Relaxed structures: RuCo3Si8

In RuCo3Si8, every Co atom was replaced by Ni or Ir. Each began in the structure of RuCo3Si8, and the atoms and the lattice relaxed within its symmetry.

RuCo3Si8 (C2/m), unstable to distortion according to a learned potential, relaxed in PBE:
{"group": "C2/m", "cell": {"a": 12.716, "b": 3.809, "c": 6.708, "beta": 98.13}, "sites": [["Co", "2d", 0, 0.5, 0.5], ["Co", "4i", 0.245, 0, 0.7458], ["Ru", "2a", 0, 0, 0], ["Si", "4i", 0.0622, 0, 0.6727], ["Si", "4i", 0.0713, 0.5, 0.2032], ["Si", "4i", 0.1866, 0.5, 0.562], ["Si", "4i", 0.1954, 0, 0.07]]}

RuNi3Si8 (C2/m), relaxed in PBE:
{"group": "C2/m", "cell": {"a": 12.946, "b": 3.857, "c": 6.741, "beta": 99.97}, "sites": [["Ni", "2d", 0, 0.5, 0.5], ["Ni", "4i", 0.2461, 0, 0.7406], ["Ru", "2a", 0, 0, 0], ["Si", "4i", 0.0615, 0, 0.6805], ["Si", "4i", 0.0679, 0.5, 0.1992], ["Si", "4i", 0.1837, 0.5, 0.5601], ["Si", "4i", 0.1917, 0, 0.0637]]}

RuIr3Si8 (C2/m), relaxed in PBE:
{"group": "C2/m", "cell": {"a": 13.409, "b": 4.026, "c": 7.004, "beta": 99.84}, "sites": [["Ir", "2d", 0, 0.5, 0.5], ["Ir", "4i", 0.2494, 0.5, 0.2503], ["Ru", "2a", 0, 0, 0], ["Si", "4i", 0.0617, 0.5, 0.1844], ["Si", "4i", 0.0621, 0, 0.6905], ["Si", "4i", 0.1857, 0, 0.0609], ["Si", "4i", 0.1872, 0.5, 0.5628]]}

RuIr3Si8 (C2/m), held on the lattice of RuCo3Si8, relaxed in PBE:
{"group": "C2/m", "cell": {"a": 12.717, "b": 3.809, "c": 6.708, "beta": 98.14}, "sites": [["Ir", "2d", 0, 0.5, 0.5], ["Ir", "4i", 0.2492, 0.5, 0.2498], ["Ru", "2a", 0, 0, 0], ["Si", "4i", 0.0612, 0.5, 0.1824], ["Si", "4i", 0.0624, 0, 0.6898], ["Si", "4i", 0.185, 0, 0.0621], ["Si", "4i", 0.1871, 0.5, 0.564]]}
